Relaxed structures: TiNbPdZn

One point defect at a time was put into TiNbPdZn: Zn vacancy; Ti-on-Pd antisite; O interstitial. The perfect cell has 32 atoms. Its lattice was held, and the atoms relaxed.

A neutral Zn vacancy in TiNbPdZn (P4mm), 32-atom cell, relaxed in r2SCAN:
{"group": "I4mm", "cell": {"a": 7.988, "c": 15.83}, "sites": [["Nb", "8d", 0, 0.2466, 0.1376], ["Nb", "8d", 0, 0.2522, 0.6377], ["Pd", "8d", 0, 0.2475, 0.3787], ["Pd", "8d", 0, 0.2495, 0.8794], ["Ti", "2a", 0, 0, 0], ["Ti", "2a", 0, 0, 0.4994], ["Ti", "4b", 0, 0.5, 0.498], ["Ti", "8c", 0.2499, 0.2499, 0.4997], ["Zn", "2a", 0, 0, 0.7679], ["Zn", "4b", 0, 0.5, 0.2697], ["Zn", "8c", 0.2493, 0.2493, 0.2698]]}

A neutral Zn vacancy in TiNbPdZn (P4mm), 32-atom cell, relaxed in PBEsol:
{"group": "I4mm", "cell": {"a": 7.911, "c": 15.77}, "sites": [["Nb", "8d", 0, 0.2467, 0.1374], ["Nb", "8d", 0, 0.2522, 0.6374], ["Pd", "8d", 0, 0.2476, 0.379], ["Pd", "8d", 0, 0.2495, 0.8798], ["Ti", "2a", 0, 0, 0.0002], ["Ti", "2a", 0, 0, 0.4996], ["Ti", "4b", 0, 0.5, 0.4985], ["Ti", "8c", 0.2498, 0.2498, 0.4999], ["Zn", "2a", 0, 0, 0.7677], ["Zn", "4b", 0, 0.5, 0.2694], ["Zn", "8c", 0.2488, 0.2488, 0.2693]]}

A neutral Ti-on-Pd antisite in TiNbPdZn (P4mm), 32-atom cell, relaxed in r2SCAN:
{"group": "I4mm", "cell": {"a": 7.988, "c": 15.83}, "sites": [["Nb", "2a", 0, 0, 0.1435], ["Nb", "2a", 0, 0, 0.6439], ["Nb", "4b", 0, 0.5, 0.1321], ["Nb", "8c", 0.2497, 0.2497, 0.1389], ["Pd", "2a", 0, 0, 0.8795], ["Pd", "4b", 0, 0.5, 0.387], ["Pd", "8c", 0.2437, 0.2437, 0.3766], ["Ti", "2a", 0, 0, 0.3674], ["Ti", "8d", 0, 0.2442, 0.5029], ["Ti", "8d", 0, 0.2466, 0.9986], ["Zn", "8d", 0, 0.2528, 0.771], ["Zn", "8d", 0, 0.2653, 0.2646]]}

A neutral Ti-on-Pd antisite in TiNbPdZn (P4mm), 32-atom cell, relaxed in PBEsol:
{"group": "I4mm", "cell": {"a": 7.911, "c": 15.77}, "sites": [["Nb", "2a", 0, 0, 0.1417], ["Nb", "2a", 0, 0, 0.6427], ["Nb", "4b", 0, 0.5, 0.133], ["Nb", "8c", 0.2499, 0.2499, 0.1385], ["Pd", "2a", 0, 0, 0.8793], ["Pd", "4b", 0, 0.5, 0.3856], ["Pd", "8c", 0.2441, 0.2441, 0.3774], ["Ti", "2a", 0, 0, 0.3703], ["Ti", "8d", 0, 0.2457, 0.5035], ["Ti", "8d", 0, 0.2472, 0.9988], ["Zn", "8d", 0, 0.2528, 0.7704], ["Zn", "8d", 0, 0.2618, 0.2644]]}

A neutral O interstitial in TiNbPdZn (P4mm), 32-atom cell, relaxed in r2SCAN:
{"group": "I4mm", "cell": {"a": 7.988, "c": 15.83}, "sites": [["Nb", "2a", 0, 0, 0.1439], ["Nb", "2a", 0, 0, 0.6412], ["Nb", "4b", 0, 0.5, 0.1382], ["Nb", "8c", 0.2478, 0.2478, 0.639], ["O", "2a", 0, 0, 0.0104], ["Pd", "2a", 0, 0, 0.3796], ["Pd", "2a", 0, 0, 0.8565], ["Pd", "4b", 0, 0.5, 0.3812], ["Pd", "8c", 0.2499, 0.2499, 0.3803], ["Ti", "8d", 0, 0.2491, 0.501], ["Ti", "8d", 0, 0.2506, 0.9975], ["Zn", "8d", 0, 0.2493, 0.2693], ["Zn", "8d", 0, 0.2616, 0.7681]]}

A neutral O interstitial in TiNbPdZn (P4mm), 32-atom cell, relaxed in PBEsol:
{"group": "I4mm", "cell": {"a": 7.911, "c": 15.77}, "sites": [["Nb", "2a", 0, 0, 0.1445], ["Nb", "2a", 0, 0, 0.6404], ["Nb", "4b", 0, 0.5, 0.1375], ["Nb", "8c", 0.2478, 0.2478, 0.6387], ["O", "2a", 0, 0, 0.013], ["Pd", "2a", 0, 0, 0.3799], ["Pd", "2a", 0, 0, 0.8586], ["Pd", "4b", 0, 0.5, 0.3814], ["Pd", "8c", 0.2495, 0.2495, 0.3805], ["Ti", "8d", 0, 0.2492, 0.5015], ["Ti", "8d", 0, 0.2504, 0.9971], ["Zn", "8d", 0, 0.25, 0.2689], ["Zn", "8d", 0, 0.2607, 0.7675]]}
